Relaxed structures: La3Cu4Al4

In La3Cu4Al4, one Cu atom in 12 was replaced by Ag or Au. All runs used one cell of 33 atoms, in which the atoms and the lattice relaxed.

Ag substituting for Cu in La3Cu4Al4 (I-42m), 1 in 12, relaxed in r2SCAN:
33
Lattice="-0.017 0.0155 7.723 -7.723 0.0155 0.017 -3.8468 -11.5692 3.8468" pbc="T T T"
Al -1.015 -1.072 1.015
Cu -6.279 -1.426 1.423
Cu -5.268 -5.266 2.439
Cu -2.435 -2.404 2.435
Al -2.807 -4.852 2.807
Al -4.893 -2.808 2.832
La -3.761 -7.698 3.761
La -7.705 -7.692 3.895
La -7.716 -3.854 3.892
La -7.631 -0.051 3.874
Al -10.459 -10.54 4.87
Al -4.883 -4.909 4.883
Al -2.832 -2.808 4.893
Ag -5.332 -10.058 5.332
Cu -2.439 -5.266 5.268
Cu -5.283 -2.425 5.283
Cu -9.208 -9.089 6.33
Cu -6.327 -6.21 6.327
Cu -1.423 -1.426 6.279
Al -8.795 -6.629 6.703
Al -6.701 -1.063 6.701
Al -6.8 -8.625 6.8
La -3.874 -0.051 7.631
La -7.693 -11.539 7.693
La -3.895 -7.692 7.705
La -3.892 -3.854 7.716
La -7.758 -3.838 7.758
Al -8.799 -8.73 8.799
Al -6.703 -6.629 8.795
Cu -6.33 -9.089 9.208
Cu -9.173 -6.273 9.173
Cu -10.15 -10.175 10.15
Al -4.87 -10.54 10.459

Ag substituting for Cu in La3Cu4Al4 (I-42m), 1 in 12, relaxed in PBEsol:
33
Lattice="-0.0156 0.0133 7.6546 -7.6545 0.0131 0.0156 -3.8153 -11.4735 3.8152" pbc="T T T"
Al -1.015 -1.066 1.015
Cu -6.228 -1.413 1.409
Cu -5.214 -5.22 2.418
Cu -2.417 -2.385 2.417
Al -2.77 -4.817 2.77
Al -4.857 -2.778 2.799
La -3.722 -7.635 3.722
La -7.567 -0.053 3.84
La -7.635 -7.63 3.861
La -7.646 -3.824 3.86
Al -10.363 -10.447 4.838
Al -4.846 -4.883 4.846
Al -2.799 -2.778 4.857
Cu -2.418 -5.219 5.214
Cu -5.233 -2.417 5.233
Ag -5.279 -9.975 5.279
Cu -1.409 -1.413 6.228
Cu -9.127 -9.011 6.28
Cu -6.276 -6.162 6.276
Al -8.726 -6.568 6.636
Al -6.633 -1.072 6.633
Al -6.733 -8.566 6.733
La -7.631 -11.447 7.63
La -3.861 -7.63 7.635
La -3.861 -3.824 7.646
La -3.84 -0.053 7.567
La -7.694 -3.81 7.694
Al -8.732 -8.669 8.732
Al -6.636 -6.568 8.726
Cu -6.28 -9.011 9.127
Cu -9.088 -6.231 9.088
Cu -10.062 -10.108 10.062
Al -4.838 -10.447 10.363

Ag substituting for Cu in La3Cu4Al4 (I-42m), 1 in 12, relaxed in HSE06:
33
Lattice="-0.0103 0.0088 7.7613 -7.7613 0.0088 0.0103 -3.8725 -11.6282 3.8725" pbc="T T T"
Al -1.025 -1.075 1.025
Cu -6.306 -1.445 1.428
Cu -5.298 -5.303 2.445
Cu -2.443 -2.425 2.443
Al -2.827 -4.886 2.827
Al -4.919 -2.827 2.848
La -3.798 -7.74 3.798
La -7.751 -7.742 3.912
La -7.758 -3.884 3.895
La -7.678 -0.054 3.889
Al -10.525 -10.6 4.899
Al -4.909 -4.93 4.909
Al -2.848 -2.827 4.919
Cu -2.445 -5.303 5.298
Cu -5.314 -2.435 5.314
Ag -5.365 -10.113 5.365
Cu -6.348 -6.25 6.348
Cu -1.428 -1.445 6.306
Cu -9.249 -9.154 6.354
Al -8.835 -6.674 6.733
Al -6.731 -1.066 6.731
Al -6.828 -8.675 6.828
La -7.734 -11.604 7.734
La -3.889 -0.054 7.678
La -3.912 -7.742 7.751
La -7.782 -3.864 7.782
La -3.895 -3.884 7.758
Al -8.839 -8.783 8.839
Al -6.733 -6.674 8.835
Cu -6.354 -9.154 9.249
Cu -9.214 -6.31 9.214
Cu -10.198 -10.227 10.198
Al -4.899 -10.6 10.525

Au substituting for Cu in La3Cu4Al4 (I-42m), 1 in 12, relaxed in r2SCAN:
33
Lattice="-0.0004 -0.0016 7.717 -7.717 -0.0016 0.0004 -3.861 -11.5804 3.861" pbc="T T T"
Al -1.04 -1.062 1.04
Cu -6.279 -1.437 1.42
Cu -5.271 -5.285 2.44
Cu -2.433 -2.451 2.433
Al -2.81 -4.883 2.81
Al -4.899 -2.823 2.838
La -3.781 -7.714 3.781
La -7.702 -7.726 3.878
La -7.718 -3.881 3.89
La -7.607 -0.063 3.866
Al -10.48 -10.555 4.882
Al -4.88 -4.915 4.88
Al -2.838 -2.823 4.899
Au -5.33 -10.094 5.33
Cu -2.44 -5.285 5.271
Cu -5.282 -2.43 5.282
Cu -9.182 -9.119 6.317
Cu -6.319 -6.219 6.319
Cu -1.42 -1.437 6.279
Al -8.775 -6.658 6.683
Al -6.703 -1.085 6.703
Al -6.768 -8.647 6.768
La -3.866 -0.063 7.607
La -7.659 -11.569 7.659
La -3.878 -7.726 7.702
La -3.89 -3.881 7.718
La -7.762 -3.862 7.762
Al -8.779 -8.782 8.779
Al -6.683 -6.658 8.775
Cu -6.317 -9.119 9.182
Cu -9.151 -6.327 9.151
Cu -10.147 -10.207 10.147
Al -4.882 -10.555 10.48

Au substituting for Cu in La3Cu4Al4 (I-42m), 1 in 12, relaxed in PBEsol:
33
Lattice="-0.0027 0.0005 7.651 -7.651 0.0005 0.0027 -3.826 -11.4825 3.826" pbc="T T T"
Al -1.035 -1.063 1.035
Cu -6.229 -1.421 1.406
Cu -5.218 -5.233 2.418
Cu -2.416 -2.425 2.416
Al -2.774 -4.846 2.774
Al -4.862 -2.789 2.803
La -3.746 -7.649 3.746
La -7.636 -7.657 3.847
La -7.552 -0.059 3.833
La -7.649 -3.844 3.856
Al -10.378 -10.459 4.847
Al -4.845 -4.883 4.845
Al -2.803 -2.789 4.862
Cu -2.418 -5.233 5.218
Cu -5.233 -2.418 5.233
Au -5.276 -10.007 5.276
Cu -1.407 -1.421 6.229
Cu -9.105 -9.034 6.269
Cu -6.27 -6.168 6.27
Al -8.712 -6.59 6.621
Al -6.636 -1.083 6.636
Al -6.707 -8.58 6.707
La -7.603 -11.469 7.603
La -3.847 -7.657 7.637
La -3.856 -3.844 7.648
La -3.833 -0.059 7.552
La -7.696 -3.827 7.696
Al -8.717 -8.71 8.717
Al -6.621 -6.59 8.712
Cu -6.269 -9.034 9.105
Cu -9.071 -6.273 9.071
Cu -10.062 -10.129 10.061
Al -4.847 -10.459 10.378

Au substituting for Cu in La3Cu4Al4 (I-42m), 1 in 12, relaxed in HSE06:
33
Lattice="0.0024 -0.0048 7.7538 -7.7538 -0.0048 -0.0024 -3.883 -11.6357 3.8829" pbc="T T T"
Al -1.051 -1.063 1.051
Cu -6.307 -1.452 1.431
Cu -5.299 -5.319 2.445
Cu -2.44 -2.47 2.44
Al -2.824 -4.917 2.824
Al -4.923 -2.841 2.853
La -3.816 -7.755 3.816
La -7.746 -7.766 3.891
La -7.756 -3.901 3.9
La -7.664 -0.056 3.885
Al -10.546 -10.608 4.911
Al -4.902 -4.934 4.902
Al -2.853 -2.841 4.923
Cu -2.445 -5.319 5.299
Cu -5.312 -2.437 5.312
Au -5.356 -10.147 5.356
Cu -9.222 -9.176 6.339
Cu -6.338 -6.25 6.338
Cu -1.431 -1.452 6.307
Al -8.81 -6.697 6.71
Al -6.735 -1.085 6.735
Al -6.79 -8.696 6.79
La -7.704 -11.629 7.704
La -3.891 -7.766 7.746
La -3.885 -0.056 7.664
La -7.795 -3.88 7.795
La -3.9 -3.901 7.756
Al -8.816 -8.83 8.816
Al -6.71 -6.697 8.81
Cu -6.339 -9.176 9.222
Cu -9.19 -6.36 9.19
Cu -10.193 -10.251 10.193
Al -4.911 -10.608 10.546
